Relaxed structures: Sc2In3GaN6

One point defect at a time was put into Sc2In3GaN6: Ga-on-Sc antisite; In-on-Sc antisite; In vacancy (site 2 of 2). The perfect cell has 36 atoms. Its lattice was held, and the atoms relaxed.

Sc2In3GaN6 (C2/m), relaxed in r2SCAN+rVV10:
{"group": "C2/m", "cell": {"a": 10.084, "b": 4.546, "c": 6.42, "beta": 108.27}, "sites": [["Ga", "2c", 0, 0, 0.5], ["In", "2a", 0, 0, 0], ["In", "4i", 0.1668, 0.5, 0.8277], ["N", "2b", 0, 0.5, 0], ["N", "2d", 0, 0.5, 0.5], ["N", "4i", 0.1612, 0, 0.3497], ["N", "4i", 0.1634, 0, 0.8208], ["Sc", "4i", 0.1641, 0.5, 0.3371]]}

A neutral Ga-on-Sc antisite in Sc2In3GaN6 (C2/m), 36-atom cell, relaxed in r2SCAN (doubtful: the cells may differ in a second way, such as a distortion that only some of them made, so their differences needn't come from the stated change):
36
Lattice="-3.0364 -2.2785 -6.1121 2.0176 4.557 -6.1088 5.054 -6.8354 0.0033" pbc="T T T"
In 1.983 -2.285 -11.195
Sc -0.039 -0.002 -10.166
N -0.131 2.272 -10.074
Ga 3.006 -4.389 -9.161
N 3.022 -2.279 -9.153
Ga 3.029 -0.177 -9.167
N 1.108 -4.557 -8.275
N 1.128 0.004 -8.266
Sc 0.978 -2.302 -8.198
Sc 1.038 2.287 -8.172
N 4.013 -4.572 -7.226
In -1.022 0.004 -7.174
N 4.013 0.018 -7.233
N -0.951 -2.285 -7.124
In 4.058 -2.285 -7.117
N 1.982 -6.845 -6.111
In 2.024 -4.549 -6.082
In -3.015 -2.278 -6.124
In 2.011 -0.006 -6.118
N 2.012 2.287 -6.117
N 2.096 -2.276 -6.017
N -0.037 0.02 -5.066
N 0.016 -4.557 -5
In 5.041 -4.54 -5.034
In 0.027 -2.291 -5.048
N 4.999 -2.297 -4.923
Sc 3.028 -6.843 -4.05
N 2.903 -4.532 -3.968
Ga 2.99 -2.247 -4.039
N 3.012 -0.02 -4.017
N 1.082 -2.044 -3.094
Ga 1.011 0.001 -3.105
N 1.012 2.048 -3.05
N 4.055 -6.851 -2.098
Sc 4.067 -4.541 -2.076
In 2.029 -2.281 -1.079

A neutral Ga-on-Sc antisite in Sc2In3GaN6 (C2/m), 36-atom cell, relaxed in PBEsol (doubtful: the cells may differ in a second way, such as a distortion that only some of them made, so their differences needn't come from the stated change):
36
Lattice="-3.0276 -2.2709 -6.0945 2.0125 4.5418 -6.0916 5.0401 -6.8127 0.0029" pbc="T T T"
In 1.975 -2.279 -11.16
Sc -0.041 -0.001 -10.139
N -0.125 2.264 -10.038
Ga 3.003 -4.388 -9.133
N 3.015 -2.273 -9.128
Ga 3.02 -0.167 -9.14
N 1.106 -4.544 -8.255
N 1.124 0.007 -8.253
Sc 0.981 -2.294 -8.178
Sc 1.043 2.277 -8.15
N 4.004 -4.557 -7.212
In -1.012 0.007 -7.155
N 4.003 0.017 -7.217
N -0.949 -2.276 -7.114
In 4.052 -2.277 -7.101
N 1.973 -6.824 -6.096
In 2.018 -4.535 -6.066
In -3.005 -2.27 -6.107
In 2.004 -0.006 -6.099
N 2.006 2.281 -6.101
N 2.09 -2.268 -6.001
N -0.041 0.021 -5.052
N 0.013 -4.541 -4.987
In 5.024 -4.525 -5.02
In 0.019 -2.283 -5.033
N 4.983 -2.292 -4.906
Sc 3.016 -6.82 -4.036
Ga 2.98 -2.249 -4.025
N 3.003 -0.008 -3.996
N 2.895 -4.52 -3.95
N 1.077 -2.043 -3.083
Ga 1.01 0.003 -3.085
N 1.009 2.052 -3.04
N 4.046 -6.827 -2.106
Sc 4.061 -4.525 -2.067
In 2.03 -2.277 -1.072

A neutral Ga-on-Sc antisite in Sc2In3GaN6 (C2/m), 36-atom cell, relaxed in r2SCAN+rVV10 (doubtful: the cells may differ in a second way, such as a distortion that only some of them made, so their differences needn't come from the stated change):
36
Lattice="-3.0276 -2.2731 -6.0974 2.0145 4.5462 -6.0954 5.0421 -6.8194 0.0019" pbc="T T T"
In 1.979 -2.278 -11.169
Sc -0.039 -0.004 -10.145
N -0.128 2.267 -10.053
Ga 3.005 -4.381 -9.141
N 3.019 -2.272 -9.134
Ga 3.025 -0.164 -9.147
N 1.108 -4.546 -8.256
Sc 0.985 -2.295 -8.171
N 1.125 0.004 -8.247
Sc 1.041 2.28 -8.152
N 4.009 -4.56 -7.209
In -1.014 0.004 -7.158
N 4.008 0.017 -7.218
N -0.951 -2.281 -7.113
In 4.054 -2.278 -7.102
N 1.98 -6.828 -6.098
In 2.02 -4.538 -6.071
In -3.008 -2.273 -6.108
In 2.007 -0.006 -6.102
N 2.009 2.281 -6.103
N 2.087 -2.272 -6.012
N -0.036 0.017 -5.053
N 0.014 -4.546 -4.989
In 5.027 -4.529 -5.025
In 0.022 -2.285 -5.036
N 4.985 -2.289 -4.916
Sc 3.02 -6.824 -4.044
N 2.9 -4.518 -3.962
Ga 2.985 -2.244 -4.03
N 3 -0.024 -4.007
N 1.08 -2.056 -3.086
Ga 1.011 0 -3.093
N 1.011 2.049 -3.044
N 4.052 -6.834 -2.097
Sc 4.061 -4.53 -2.07
In 2.028 -2.276 -1.074

A neutral In-on-Sc antisite in Sc2In3GaN6 (C2/m), 36-atom cell, relaxed in r2SCAN (doubtful: the cells may differ in a second way, such as a distortion that only some of them made, so their differences needn't come from the stated change):
36
Lattice="-3.0364 -2.2785 -6.1121 2.0176 4.557 -6.1088 5.054 -6.8354 0.0033" pbc="T T T"
In 2.029 -2.285 -11.165
Sc -0.006 0.004 -10.17
N -0.124 2.283 -10.072
Ga 3.032 -4.729 -9.162
N 3.016 -2.044 -9.172
Ga 2.995 -0.015 -9.174
N 1.166 -4.55 -8.221
Sc 1.033 -2.269 -8.172
N 1.008 -0.001 -8.205
Sc 1.035 2.273 -8.168
N 4.024 -4.534 -7.223
N -1.043 -2.297 -7.239
In 4.036 -2.28 -7.187
In -0.988 -0.003 -7.135
N 4.086 -0.014 -7.129
N 2.054 -6.842 -6.117
In 2.016 -4.559 -6.105
N 2.005 -2.273 -6.128
In 2.024 0.004 -6.11
N 1.987 2.28 -6.108
In 5.031 -4.553 -5.087
N -0.04 -4.543 -5.074
In -0.007 -2.276 -5.038
N 5.093 -2.267 -4.982
N 0.031 -0.028 -4.981
Sc 2.997 -6.826 -4.052
N 3.023 -4.6 -4.027
In 2.997 -2.278 -4.04
N 2.904 0.041 -3.966
Ga 1.004 0.202 -3.054
N 6.059 -4.553 -3.049
N 0.99 -2.547 -3.033
N 4.156 -6.839 -2.146
Sc 4.033 -4.552 -2.053
In 2.009 -2.276 -1.05
In 0.007 0 -0.01

A neutral In-on-Sc antisite in Sc2In3GaN6 (C2/m), 36-atom cell, relaxed in PBEsol (doubtful: the cells may differ in a second way, such as a distortion that only some of them made, so their differences needn't come from the stated change):
36
Lattice="-3.0276 -2.2709 -6.0945 2.0125 4.5418 -6.0916 5.0401 -6.8127 0.0029" pbc="T T T"
In 2.02 -2.277 -11.133
Sc -0.009 0.005 -10.138
N -0.123 2.277 -10.034
Ga 3.024 -4.703 -9.135
N 3.008 -2.044 -9.147
Ga 2.991 -0.017 -9.145
N 1.167 -4.533 -8.198
N 1.006 0.001 -8.192
Sc 1.034 -2.262 -8.147
Sc 1.034 2.267 -8.143
N 4.015 -4.519 -7.203
N -1.038 -2.29 -7.224
In 4.032 -2.275 -7.167
In -0.981 -0.002 -7.117
N 4.077 -0.014 -7.115
N 2.051 -6.822 -6.102
In 2.011 -4.546 -6.085
N 1.998 -2.265 -6.114
In 2.02 0.006 -6.095
N 1.98 2.274 -6.09
N -0.043 -4.527 -5.058
In 5.015 -4.539 -5.071
In -0.015 -2.267 -5.023
N 5.078 -2.258 -4.968
N 0.032 -0.03 -4.964
Sc 2.986 -6.807 -4.042
N 3.013 -4.593 -4.007
In 2.985 -2.268 -4.028
N 2.9 0.048 -3.95
N 6.041 -4.537 -3.041
N 0.984 -2.537 -3.022
Ga 1.001 0.195 -3.046
N 4.142 -6.82 -2.15
Sc 4.027 -4.538 -2.051
In 2.008 -2.267 -1.046
In 0.008 0 -0.012

A neutral In-on-Sc antisite in Sc2In3GaN6 (C2/m), 36-atom cell, relaxed in r2SCAN+rVV10 (doubtful: the cells may differ in a second way, such as a distortion that only some of them made, so their differences needn't come from the stated change):
36
Lattice="-3.0276 -2.2731 -6.0974 2.0145 4.5462 -6.0954 5.0421 -6.8194 0.0019" pbc="T T T"
In 2.023 -2.279 -11.14
Sc -0.006 0.004 -10.148
N -0.121 2.277 -10.05
N 3.012 -2.052 -9.151
Ga 2.992 -0.014 -9.152
Ga 3.027 -4.709 -9.141
N 1.164 -4.54 -8.201
Sc 1.035 -2.265 -8.152
N 1.014 0 -8.189
Sc 1.038 2.268 -8.148
N 4.018 -4.525 -7.207
N -1.036 -2.29 -7.221
In 4.033 -2.275 -7.169
In -0.982 -0.003 -7.119
N 4.075 -0.013 -7.12
N 2.048 -6.826 -6.104
In 2.013 -4.549 -6.09
N 2.002 -2.268 -6.115
In 2.021 0.004 -6.098
N 1.987 2.275 -6.094
N -0.037 -4.533 -5.058
In 5.019 -4.543 -5.076
In -0.01 -2.27 -5.028
N 5.079 -2.262 -4.975
N 0.03 -0.026 -4.972
Sc 2.989 -6.811 -4.045
N 3.011 -4.589 -4.016
In 2.99 -2.272 -4.033
N 2.899 0.041 -3.96
N 6.045 -4.542 -3.044
N 0.988 -2.53 -3.028
Ga 1.002 0.194 -3.048
N 4.146 -6.824 -2.141
Sc 4.027 -4.541 -2.049
In 2.009 -2.27 -1.048
In 0.007 0 -0.01

A neutral In vacancy (site 2 of 2) in Sc2In3GaN6 (C2/m), 36-atom cell, spin-polarized, relaxed in r2SCAN (doubtful: the cells may differ in a second way, such as a distortion that only some of them made, so their differences needn't come from the stated change):
35
Lattice="-3.0364 -2.2785 -6.1121 2.0176 4.557 -6.1088 5.054 -6.8354 0.0033" pbc="T T T"
In 2.012 -2.326 -11.142
Sc -0.029 0.026 -10.167
N -0.253 2.312 -9.986
N 3.014 -1.974 -9.182
N 3.014 -6.787 -9.143
Ga 3.025 -4.766 -9.107
N 1.169 -4.52 -8.266
N 1.031 0.026 -8.211
Sc 1.045 2.268 -8.219
Sc 1.043 -2.272 -8.133
N -1.124 -2.306 -7.441
In 4.08 -2.272 -7.202
N 4.032 -4.585 -7.142
In -0.976 -0.088 -7.107
N 4.099 0.04 -7.103
N 2.129 -2.269 -6.188
N 2.064 -6.849 -6.108
In 1.993 -4.511 -6.087
In -2.954 -2.287 -6.076
In 1.994 -0.031 -6.098
N 2.023 2.293 -6.083
In 5.033 -4.544 -5.059
N 5.056 -2.281 -5.053
N -0.01 -4.654 -5.025
N 0.022 0.1 -4.96
Sc 3.038 -6.882 -4.07
Sc 2.941 -2.281 -4.088
N 2.96 -4.512 -3.976
N 2.941 -0.013 -3.992
Ga 0.968 -4.456 -3.182
Ga 0.977 -0.172 -3.141
N 1.051 -2.35 -2.966
N 4.069 -6.847 -2.119
Sc 4.06 -4.571 -2.06
In 2.061 -2.238 -0.983

A neutral In vacancy (site 2 of 2) in Sc2In3GaN6 (C2/m), 36-atom cell, spin-polarized, relaxed in PBEsol (doubtful):
35
Lattice="-3.0276 -2.2709 -6.0945 2.0125 4.5418 -6.0916 5.0401 -6.8127 0.0029" pbc="T T T"
In 1.996 -2.312 -11.118
Sc -0.009 0.028 -10.147
N -0.23 2.298 -9.957
N 3.005 -2.007 -9.16
N 3.01 -6.779 -9.117
Ga 3.016 -4.727 -9.091
N 1.16 -4.508 -8.253
N 1.044 0.019 -8.201
Sc 1.055 2.264 -8.192
Sc 1.052 -2.271 -8.115
N -1.116 -2.287 -7.413
In 4.067 -2.272 -7.188
N 4.021 -4.577 -7.129
In -0.971 -0.077 -7.092
N 4.07 0.037 -7.121
N 2.132 -2.266 -6.164
N 2.049 -6.821 -6.093
In 1.977 -4.498 -6.059
In -2.94 -2.275 -6.058
In 1.988 -0.033 -6.08
N 2.008 2.282 -6.068
N -0.02 -4.649 -5.014
In 5.016 -4.528 -5.042
N 5.055 -2.275 -5.021
N 0.009 0.101 -4.953
Sc 3.02 -6.857 -4.059
Sc 2.912 -2.268 -4.071
N 2.947 -4.5 -3.954
N 2.93 -0.015 -3.973
Ga 0.967 -4.457 -3.133
Ga 0.981 -0.139 -3.129
N 1.054 -2.329 -2.948
N 4.059 -6.823 -2.118
Sc 4.053 -4.55 -2.051
In 2.061 -2.225 -0.979

A neutral In vacancy (site 2 of 2) in Sc2In3GaN6 (C2/m), 36-atom cell, spin-polarized, relaxed in r2SCAN+rVV10 (doubtful: the cells may differ in a second way, such as a distortion that only some of them made, so their differences needn't come from the stated change):
35
Lattice="-3.0276 -2.2731 -6.0974 2.0145 4.5462 -6.0954 5.0421 -6.8194 0.0019" pbc="T T T"
In 2.007 -2.32 -11.12
Sc -0.022 0.028 -10.146
N -0.245 2.304 -9.969
N 3.011 -1.986 -9.161
N 3.011 -6.773 -9.122
Ga 3.023 -4.748 -9.081
N 1.164 -4.512 -8.247
N 1.036 0.024 -8.194
Sc 1.049 2.263 -8.2
Sc 1.041 -2.268 -8.114
N -1.116 -2.298 -7.42
In 4.072 -2.269 -7.186
N 4.022 -4.574 -7.133
In -0.971 -0.086 -7.09
N 4.08 0.039 -7.105
N 2.121 -2.264 -6.171
N 2.054 -6.83 -6.095
In 1.987 -4.501 -6.069
In -2.943 -2.281 -6.061
In 1.989 -0.031 -6.084
N 2.018 2.286 -6.073
N -0.008 -4.641 -5.01
In 5.022 -4.532 -5.048
N 5.044 -2.275 -5.046
N 0.02 0.096 -4.954
Sc 3.031 -6.865 -4.063
Sc 2.933 -2.274 -4.079
N 2.954 -4.505 -3.968
N 2.936 -0.012 -3.985
Ga 0.972 -4.451 -3.155
Ga 0.973 -0.168 -3.133
N 1.049 -2.338 -2.963
N 4.066 -6.83 -2.114
Sc 4.053 -4.558 -2.055
In 2.06 -2.23 -0.98
